RhPdP (P4/nmm)

This crystal was modelled from RhPdAs (P4/nmm) by replacing As by P.

Our DFT code relaxed the cell in r2SCAN, with our DFT code's soft PAW datasets, plane waves to 500 eV, Gaussian smearing of 0.1 eV. A copy was also relaxed with the hybrid HSE06 (our DFT code), PBEsol (our DFT code) and the machine-learned potential SevenNet-l3i5.

Computing times, on virtual CPUs of a shared AMD EPYC server
Method | k-points | One run
r2SCAN (our DFT code) | 10×10×6 | 39 s on 1 CPU
r2SCAN (VASP) | 10×10×6 | not given
PBEsol (our DFT code) | 10×10×6 | 26 s on 1 CPU
r2SCAN+rVV10 (VASP) | 10×10×6 | not given
SCAN+rVV10 (VASP) | 10×10×6 | not given
HSE06 (our DFT code) | 8×8×5 | 33 s on 4 CPUs
SevenNet-l3i5 | n/a | under 1 s on 1 CPU
One run is the wall time to compute the 6-atom cell from scratch, at fixed geometry with those k-points, plus any analysis of its bands, orbitals and charges, which differs between methods.

The formation energy's elemental references include orthorhombic P. HSE06 tends to make a metal's bands too wide and its moments too large, so a GGA is often nearer to measurement. The density of states is a broadened average over interpolated bands, and can be 20% or more from the value at the Fermi level itself.

The crystal is tetragonal, P4/nmm (No. 129, origin choice 1), with a = 3.817 Å, c = 5.927 Å. Its sites are P 2c (0, 1/2, 0.230); Rh 2a (0, 0, 0); Pd 2c (1/2, 0, 0.390).

At 0 K, PBEsol finds no imaginary vibration at the zone centre.

Property | Method and value
Formation energy (eV/atom) | r2SCAN gives −0.689, HSE06 gives −0.860, PBEsol gives −0.683, SevenNet-l3i5 gives −0.626
Volume per atom (Å³) | r2SCAN gives 14.39, HSE06 gives 14.16, PBEsol gives 14.04, SevenNet-l3i5 gives 14.66
Bulk modulus (GPa) | r2SCAN gives 179, HSE06 gives 191, PBEsol gives 200, SevenNet-l3i5 gives 188
Density of states at E_F (states/eV per atom) | r2SCAN gives 0.17, HSE06 gives 0.14, PBEsol gives 0.16
Shear modulus (GPa) | r2SCAN gives 60, HSE06 gives 68, PBEsol gives 64, SevenNet-l3i5 gives 32
Debye temperature from elasticity (K) | r2SCAN gives 351, HSE06 gives 372, PBEsol gives 360, SevenNet-l3i5 gives 260
Highest phonon at Γ (cm⁻¹) | HSE06 gives 479, PBEsol gives 477, SevenNet-l3i5 gives 462

It has no band gap in r2SCAN, and the states at the Fermi level are mainly Pd d and Rh d. It has none in HSE06 either.